Relaxed structures: NdOI

In NdOI, every Nd atom was replaced by Eu or Bi. Each began in the structure of NdOI, and the atoms and the lattice relaxed within its symmetry.

EuOI (P4/nmm), spin-polarized, relaxed in rVV10:
{"group": "P4/nmm", "origin": 2, "cell": {"a": 4.033, "c": 9.246}, "sites": [["Eu", "2c", 0.25, 0.25, 0.8751], ["I", "2c", 0.25, 0.25, 0.3359], ["O", "2a", 0.25, 0.75, 0]]}

BiOI (P4/nmm), relaxed in rVV10:
{"group": "P4/nmm", "origin": 2, "cell": {"a": 4.055, "c": 9.274}, "sites": [["Bi", "2c", 0.25, 0.25, 0.8658], ["I", "2c", 0.25, 0.25, 0.3367], ["O", "2a", 0.25, 0.75, 0]]}
